Relaxed structures: Ag3Al4

Films of Ag3Al4 with (11-20) faces were cut to different thicknesses. Each has the bulk's composition, and bare surfaces. Indices refer to the conventional cell of the ordered crystal (R3m). On the cubic axes of the simpler crystal in which Al and Ag aren't told apart, (11-20) is of the type {110}. The in-plane lattice was held at the bulk's, and all atoms relaxed.

The (11-20) surface of Ag3Al4 (R3m), 4.4 Å film, relaxed in PBEsol (VASP):
21
Lattice="15.5405 0.0003 0 -0.5477 5.0231 0 0 0 15.9174" pbc="T T F"
Al 2.058 1.033 6.485
Ag -0.242 2.24 6.514
Al 12.972 3.417 6.536
Al 6.258 3.784 6.503
Al 3.881 4.91 6.535
Ag 8.544 2.601 6.561
Ag 10.677 4.622 6.557
Ag 8.813 0.08 7.959
Al 13.26 0.928 7.959
Al 6.538 1.262 7.959
Ag 10.951 2.117 7.959
Al 4.17 2.406 7.959
Al 1.776 3.522 7.959
Ag -0.513 4.747 7.959
Al 2.058 1.033 9.432
Ag -0.242 2.24 9.403
Ag 8.544 2.601 9.356
Al 12.972 3.417 9.381
Al 6.258 3.784 9.415
Ag 10.677 4.622 9.361
Al 3.881 4.91 9.383

The (11-20) surface of Ag3Al4 (R3m), 5.8 Å film, relaxed in PBEsol (VASP):
28
Lattice="15.5405 0.0003 0 -0.5477 5.0231 0 0 0 17.3761" pbc="T T F"
Al 2.095 1.095 6.593
Ag -0.205 2.334 6.616
Ag 8.526 2.484 6.612
Al 6.265 3.737 6.563
Ag 10.635 4.575 6.589
Al 3.906 4.932 6.617
Al 12.954 3.445 6.797
Al 13.224 0.941 7.638
Ag -0.5 4.846 7.831
Al 6.536 1.201 7.896
Ag 10.915 2.092 7.934
Al 4.177 2.419 7.87
Al 1.814 3.631 7.884
Ag 8.245 4.966 7.859
Ag 10.641 4.603 9.442
Al 2.088 1.119 9.492
Ag -0.226 2.335 9.545
Ag 8.519 2.455 9.517
Al 6.262 3.712 9.48
Al 3.903 4.931 9.506
Al 12.95 3.453 9.738
Al 13.227 0.933 10.579
Al 6.539 1.226 10.814
Ag 10.909 2.063 10.787
Al 4.18 2.421 10.759
Al 1.821 3.607 10.783
Ag -0.479 4.845 10.76
Ag 8.252 4.996 10.764

The (11-20) surface of Ag3Al4 (R3m), 7.3 Å film, relaxed in PBEsol (VASP):
35
Lattice="15.5405 0.0003 0 -0.5477 5.0231 0 0 0 18.8348" pbc="T T F"
Ag -0.253 2.519 6.538
Ag 11.189 0.207 6.576
Al 2.084 1.176 6.607
Ag 8.556 1.87 6.597
Al 6.272 3.255 6.616
Al 12.941 3.841 6.559
Al 3.903 4.721 6.67
Ag 0.007 0.007 7.856
Al 13.211 1.358 7.879
Ag 10.899 2.726 7.886
Ag 8.334 4.38 7.906
Al 6.573 0.775 7.982
Al 4.179 2.197 8.014
Al 1.775 3.618 7.95
Ag 11.162 0.214 9.417
Al 2.047 1.115 9.417
Ag 8.664 1.866 9.417
Ag 15.25 2.527 9.417
Al 6.317 3.278 9.417
Al 12.926 3.888 9.417
Al 3.902 4.698 9.417
Al 4.179 2.197 10.82
Al 6.573 0.775 10.853
Ag 10.899 2.726 10.949
Al 1.775 3.618 10.885
Ag 8.334 4.38 10.929
Ag 0.007 0.007 10.979
Al 13.211 1.358 10.956
Al 2.084 1.176 12.228
Ag 8.556 1.87 12.238
Al 6.272 3.255 12.218
Al 3.903 4.721 12.164
Ag 11.189 0.207 12.259
Ag -0.253 2.519 12.297
Al 12.941 3.841 12.276
